Magnetic moments of Ca3Ni2In7 (Cmmm)

The starting structure is that of La3Co2Sn7 (Cmmm), with Co replaced by Ni, Sn replaced by In, and La replaced by Ca.

VASP relaxed the atoms and the lattice in PBE, with PBE PAW potentials (Ca_pv, Ni_pv, In_d), a 520 eV cutoff, Gaussian smearing of 0.1 eV and 6×6×6 k-points along the computed cell's own vectors. The spins are collinear and spin–orbit coupling is left out, so no moment has an orbital part. An atom's moment is the part within a sphere round it, so the atoms' moments needn't add up to the cell's.

Computing times, on virtual CPUs of a shared Intel Xeon server
Method | k-points | Work | Runs | Total CPU time
PBE (VASP) | 6×6×6 | 1 cell of 12 atoms, relaxed | 8 | 11 h
A total includes any relaxation, mostly from another method's geometry, and further runs for band edges, spin states, other properties or references, whose cells and meshes can differ.

The PBE formation energy is against the pure elements, each relaxed by the same method, and has no fitted corrections. In a test on known compounds, such values lay typically 0.05 eV per atom from measured enthalpies, and over 0.18 in one case of ten. It doesn't show whether the crystal is stable against other compounds.

The crystal is orthorhombic (Cmmm). Its 12-atom cell in fractional coordinates:
a, b, c = 4.703, 4.675, 13.702 Å; α, β, γ = 90°, 80.12°, 90°
Ca 0 0.5 0
Ca 0.3191 0 0.3617
Ca 0.6809 0 0.6383
Ni 0.8761 0.5 0.2479
Ni 0.1239 0.5 0.7521
In 0.7827 0.5 0.4345
In 0.2173 0.5 0.5655
In 0.9134 0 0.1733
In 0.5 0 0
In 0.0866 0 0.8267
In 0.5867 0.5 0.8265
In 0.4133 0.5 0.1735

Spin moments in μB, in the same order of atoms:
PBE: 0.00 0.00 0.00 0.00 0.00 0.00 0.00 0.00 0.00 0.00 0.00 0.00

Property | Method and value
Net spin moment of the 12-atom cell | PBE gives 0.00 μB
Formation energy | PBE gives −0.325 eV/atom
Volume | PBE gives 24.73 Å³ per atom

In PBE the state given has no atom with a moment of 0.1 μB or more, and no gap or one of under 0.1 eV. Its spins started with sizes of 1.5 μB on Ni. The crystal was first relaxed from a start with parallel spins, and two other patterns of signs were then tried at that geometry. Both ended with much the same moments as the first. An order that wasn't tried may lie lower. The relaxation kept the symmetry of the atoms and their starting spins. Any distortions of under 0.02 Å were then averaged out.